Computed properties of Bi2TiInO6 (Amm2)

Bi2TiInO6 was derived from Bi2FeAlO6 (Cm; itself made from BiFeO3 by substitution) by replacing Fe by Ti, then replacing Al by In.

How was it computed?
PBEsol: plane-wave DFT (VASP), gave the structure

Computing times, on virtual CPUs of a shared server
Method | k-points | One run
PBEsol (VASP) | 9×9×5 | 3.1 min on 2 CPUs
r2SCAN+rVV10 (VASP) | 9×9×5 | 13 min on 2 CPUs
One run is the wall time to compute the 10-atom cell from scratch, at fixed geometry with those k-points, plus any analysis of its bands, orbitals and charges, which differs between methods.

A machine-learned potential finds that this structure, once disturbed, distorts and gains at least 83 meV per atom. The density of states is a broadened average over interpolated bands, and can be 20% or more from the value at the Fermi level itself.

Where are the atoms?
data_Bi2TiInO6
_symmetry_space_group_name_H-M 'Amm2'
_symmetry_Int_Tables_number 38
_cell_length_a 7.826
_cell_length_b 5.885
_cell_length_c 6.205
_cell_angle_alpha 90
_cell_angle_beta 90
_cell_angle_gamma 90
loop_
_atom_site_label
_atom_site_fract_x
_atom_site_fract_y
_atom_site_fract_z
O1 0 0.2125 0.3408
O2 0.2676 0 0.1057
O3 0.5 0.2444 0.3466
In1 0 0 0.0329
Ti1 0.5 0 0.0153
Bi1 0.245 0 0.4556

What does the calculation predict?
Property | PBEsol
Formation energy (eV/atom) | −1.735
Volume per atom (Å³) | 14.29
Density of states at E_F (states/eV per atom) | 0.33

It has no band gap in PBEsol, and the states at the Fermi level are mainly Bi p and Ti d. The machine-learned potential MACE-MPA-0 has no result, as it relaxes the crystal to another structure.